Relaxed structures: Ta4Re

In Ta4Re, every Ta atom was replaced by V, Ni or Nb. Each began in the structure of Ta4Re, and the atoms and the lattice relaxed within its symmetry.

V4Re (I4/m), relaxed in PBEsol (GPAW):
{"group": "I4/m", "cell": {"a": 6.686, "c": 2.966}, "sites": [["Re", "2a", 0, 0, 0], ["V", "8h", 0.0987, 0.6999, 0.5]]}

Nb4Re (I4/m), relaxed in PBEsol (GPAW):
{"group": "I4/m", "cell": {"a": 7.232, "c": 3.2}, "sites": [["Nb", "8h", 0.0988, 0.7053, 0.5], ["Re", "2a", 0, 0, 0]]}

V4Re (I4/m), held on the lattice of Ta4Re, relaxed in r2SCAN (VASP):
{"group": "I4/m", "cell": {"a": 7.36, "c": 3.194}, "sites": [["Re", "2a", 0, 0, 0], ["V", "8h", 0.0944, 0.7111, 0.5]]}

V4Re (I4/m), held on the lattice of Ta4Re, relaxed in PBEsol (GPAW):
{"group": "I4/m", "cell": {"a": 7.3, "c": 3.182}, "sites": [["Re", "2a", 0, 0, 0], ["V", "8h", 0.0961, 0.7101, 0.5]]}
